Relaxed structures: PbSnS2

One point defect at a time was put into PbSnS2: S vacancy (next to 3 Pb); Pb vacancy; H interstitial. The perfect cell has 36 atoms. Its lattice was held, and the atoms relaxed.

PbSnS2 (P3m1), relaxed in rVV10 (our DFT code):
{"group": "P3m1", "cell": {"a": 4.087, "c": 7.66}, "sites": [["Pb", "1a", 0, 0, 0.4896], ["S", "1b", "1/3", "2/3", 0.6963], ["S", "1c", "2/3", "1/3", 0.1842], ["Sn", "1a", 0, 0, 0.9883]]}

PbSnS2 (P3m1), relaxed in LDA (CP2K):
{"group": "P3m1", "cell": {"a": 3.912, "c": 7.538}, "sites": [["Pb", "1a", 0, 0, 0.5097], ["S", "1b", "1/3", "2/3", 0.3039], ["S", "1c", "2/3", "1/3", 0.8155], ["Sn", "1a", 0, 0, 0.0124]]}

A neutral S vacancy (next to 3 Pb) in PbSnS2 (P3m1), 36-atom cell, relaxed in rVV10 (our DFT code):
{"group": "R3m", "cell": {"a": 12.262, "c": 22.98}, "sites": [["Pb", "9b", 0.1042, 0.2084, 0.3914], ["Pb", "9b", 0.1108, 0.2216, 0.0594], ["Pb", "9b", 0.1109, 0.5554, 0.3913], ["S", "3a", 0, 0, 0.6556], ["S", "3a", 0, 0, 0.9907], ["S", "9b", 0.2204, 0.4409, 0.163], ["S", "9b", 0.2211, 0.4422, 0.4912], ["S", "9b", 0.2215, 0.4429, 0.8282], ["S", "18c", 0.0056, 0.3378, 0.9909], ["Sn", "9b", 0.108, 0.216, 0.228], ["Sn", "9b", 0.1094, 0.5547, 0.2258], ["Sn", "9b", 0.1099, 0.2197, 0.8914]]}

A neutral S vacancy (next to 3 Pb) in PbSnS2 (P3m1), 36-atom cell, relaxed in r2SCAN+rVV10 (our DFT code):
{"group": "R3m", "cell": {"a": 11.956, "c": 23.392}, "sites": [["Pb", "9b", 0.1035, 0.2069, 0.3911], ["Pb", "9b", 0.1099, 0.555, 0.7245], ["Pb", "9b", 0.1108, 0.2216, 0.7214], ["S", "3a", 0, 0, 0.6539], ["S", "3a", 0, 0, 0.9942], ["S", "9b", 0.2199, 0.4398, 0.1684], ["S", "9b", 0.2199, 0.4398, 0.8287], ["S", "9b", 0.2219, 0.4439, 0.4908], ["S", "18c", 0.0002, 0.3253, 0.3258], ["Sn", "9b", 0.1061, 0.5531, 0.226], ["Sn", "9b", 0.1065, 0.2129, 0.2275], ["Sn", "9b", 0.1088, 0.2177, 0.8878]]}

A neutral S vacancy (next to 3 Pb) in PbSnS2 (P3m1), 36-atom cell, relaxed in LDA (CP2K):
{"group": "R3m", "cell": {"a": 11.737, "c": 22.614}, "sites": [["Pb", "9b", 0.104, 0.208, 0.06], ["Pb", "9b", 0.1109, 0.5555, 0.0565], ["Pb", "9b", 0.111, 0.222, 0.7259], ["S", "3a", 0, 0, 0.3201], ["S", "3a", 0, 0, 0.6583], ["S", "9b", 0.2199, 0.4398, 0.832], ["S", "9b", 0.2201, 0.4402, 0.4938], ["S", "9b", 0.221, 0.442, 0.1555], ["S", "18c", 0.0083, 0.3406, 0.6577], ["Sn", "9b", 0.1056, 0.2111, 0.8959], ["Sn", "9b", 0.1078, 0.5539, 0.8937], ["Sn", "9b", 0.1091, 0.2182, 0.5567]]}

A neutral Pb vacancy in PbSnS2 (P3m1), 36-atom cell, relaxed in rVV10 (our DFT code):
{"group": "R3m", "cell": {"a": 12.262, "c": 22.98}, "sites": [["Pb", "3a", 0, 0, 0.5017], ["Pb", "3a", 0, 0, 0.8473], ["Pb", "18c", 0.0097, 0.3412, 0.8362], ["S", "9b", 0.1041, 0.552, 0.6083], ["S", "9b", 0.1085, 0.5543, 0.933], ["S", "9b", 0.1093, 0.5547, 0.2717], ["S", "9b", 0.216, 0.108, 0.7714], ["S", "9b", 0.2199, 0.4399, 0.7595], ["S", "9b", 0.2214, 0.4427, 0.1012], ["Sn", "3a", 0, 0, 0.0346], ["Sn", "3a", 0, 0, 0.322], ["Sn", "3a", 0, 0, 0.6761], ["Sn", "18c", 0.0001, "1/3", 0.3367]]}

A neutral Pb vacancy in PbSnS2 (P3m1), 36-atom cell, relaxed in r2SCAN+rVV10 (our DFT code):
{"group": "R3m", "cell": {"a": 11.956, "c": 23.392}, "sites": [["Pb", "3a", 0, 0, 0.5016], ["Pb", "3a", 0, 0, 0.8442], ["Pb", "18c", 0.0118, 0.342, 0.8334], ["S", "9b", 0.1021, 0.5511, 0.6122], ["S", "9b", 0.1088, 0.5544, 0.2745], ["S", "9b", 0.1104, 0.5552, 0.9331], ["S", "9b", 0.215, 0.1075, 0.7734], ["S", "9b", 0.2204, 0.4407, 0.7589], ["S", "9b", 0.2213, 0.4426, 0.1037], ["Sn", "3a", 0, 0, 0.0361], ["Sn", "3a", 0, 0, 0.3212], ["Sn", "3a", 0, 0, 0.6743], ["Sn", "18c", 0.0011, 0.3312, 0.3349]]}

A neutral Pb vacancy in PbSnS2 (P3m1), 36-atom cell, relaxed in LDA (CP2K):
{"group": "R3m", "cell": {"a": 11.737, "c": 22.614}, "sites": [["Pb", "3a", 0, 0, 0.502], ["Pb", "3a", 0, 0, 0.8431], ["Pb", "18c", 0.0118, 0.3409, 0.8359], ["S", "9b", 0.1086, 0.5543, 0.9318], ["S", "9b", 0.1087, 0.5544, 0.2725], ["S", "9b", 0.1109, 0.2217, 0.9453], ["S", "9b", 0.2173, 0.1087, 0.7706], ["S", "9b", 0.2176, 0.4353, 0.7577], ["S", "9b", 0.2203, 0.4406, 0.1032], ["Sn", "3a", 0, 0, 0.0269], ["Sn", "3a", 0, 0, 0.3213], ["Sn", "3a", 0, 0, 0.6742], ["Sn", "18c", 0.0019, 0.3338, 0.338]]}

A neutral H interstitial in PbSnS2 (P3m1), 36-atom cell, relaxed in rVV10 (our DFT code):
37
Lattice="3.5396 -6.1308 7.6601 7.0793 0 -7.6601 3.5396 6.1308 7.6601" pbc="T T T"
Pb 7.09 -0.019 -3.904
S 9.47 -4.141 -2.371
S 2.361 0.026 -2.333
S 5.9 2.042 -2.331
S 9.416 4.1 -2.333
S 6.002 -2.071 -2.204
S 9.412 -0.103 -2.204
Sn 7.082 -0.004 -0.151
Sn 3.483 1.925 -0.14
Sn 7.21 4.077 -0.14
S 8.257 -2.041 1.374
S 4.684 0.007 1.418
S 8.271 2.077 1.418
S 4.991 3.617 1.623
Pb 7.091 -0.02 3.605
Pb 7.088 -4.067 3.726
Pb 3.543 -2.06 3.745
Pb 10.597 -2.041 3.726
Pb 10.632 2.033 3.745
Pb 3.457 1.932 3.847
Pb 7.217 4.103 3.848
S 5.911 -1.996 5.304
S 9.392 0.013 5.304
S 5.961 1.936 5.438
Sn 6.959 0.208 7.272
Sn 3.559 -2.042 7.571
Sn 10.608 2.027 7.571
Sn 3.518 2.069 7.604
Sn 7.068 4.118 7.604
H 7.873 -1.374 8.895
S 4.701 0.028 9.008
S 8.244 2.073 9.008
S 4.713 4.098 9.106
S 4.767 -4.129 9.165
S 11.811 -0.062 9.165
Pb 7.075 0.006 11.406
Sn 7.077 0.004 15.3

A neutral H interstitial in PbSnS2 (P3m1), 36-atom cell, relaxed in r2SCAN+rVV10 (our DFT code):
37
Lattice="3.4515 -5.9782 7.7974 6.903 0 -7.7973 3.4515 5.9782 7.7974" pbc="T T T"
Sn 6.872 0.053 -7.595
Pb 6.942 -0.067 -3.845
S 9.214 -4.003 -2.557
S 2.323 0.048 -2.485
S 5.736 2.021 -2.504
S 9.152 3.99 -2.485
S 5.888 -2.156 -2.11
S 9.278 -0.199 -2.11
Sn 6.856 0.081 -0.158
Sn 3.318 1.899 0.041
Sn 7.051 4.054 0.041
S 8 -1.9 1.205
S 4.565 0 1.358
S 8.072 2.024 1.358
S 4.895 3.479 1.723
Pb 6.89 0.023 3.715
Pb 6.908 -3.953 3.759
Pb 3.452 -1.977 3.779
Pb 10.324 -1.981 3.759
Pb 10.341 2 3.779
Pb 3.399 1.844 4.023
Pb 7.058 3.956 4.023
S 5.753 -1.928 5.283
S 9.148 0.032 5.283
S 5.859 1.807 5.639
Sn 6.814 0.154 7.419
Sn 3.418 -1.918 7.593
Sn 10.306 2.059 7.593
Sn 3.423 2.088 7.7
Sn 6.835 4.058 7.7
S 4.551 0.084 8.987
S 8.006 2.079 8.987
H 7.699 -1.379 9.077
S 4.595 3.997 9.234
S 4.721 -4.201 9.565
S 11.632 -0.211 9.565
Pb 6.911 -0.013 11.621

A neutral H interstitial in PbSnS2 (P3m1), 36-atom cell, relaxed in LDA (CP2K):
37
Lattice="3.3882 -5.8686 7.5379 6.7765 0 -7.5378 3.3882 5.8686 7.5379" pbc="T T T"
Pb 6.79 -0.024 -3.808
S 9.062 -3.959 -2.372
S 2.263 0.023 -2.311
S 5.639 1.97 -2.298
S 9.014 3.92 -2.311
S 5.748 -2.007 -2.158
S 9.029 -0.113 -2.158
Sn 6.772 0.008 -0.133
Sn 3.346 1.868 -0.11
Sn 6.874 3.905 -0.11
Sn 10.153 -5.848 0.002
S 7.898 -1.942 1.343
S 4.497 0.007 1.394
S 7.91 1.977 1.394
S 4.795 3.433 1.612
Pb 6.773 0.005 3.579
Pb 6.777 -3.888 3.675
Pb 3.39 -1.963 3.671
Pb 10.143 -1.945 3.675
Pb 10.17 1.951 3.671
Pb 3.321 1.838 3.792
Pb 6.913 3.911 3.792
S 5.644 -1.906 5.211
S 8.993 0.028 5.211
S 5.71 1.847 5.391
Sn 6.681 0.165 7.189
Sn 3.409 -1.979 7.436
Sn 10.173 1.927 7.436
Sn 3.359 1.991 7.452
Sn 6.761 3.955 7.452
H 7.527 -1.3 8.685
S 4.499 0.035 8.824
S 7.885 1.99 8.824
S 4.505 3.934 8.951
S 4.571 -3.957 9.06
S 11.305 -0.069 9.06
Pb 6.782 -0.01 11.225
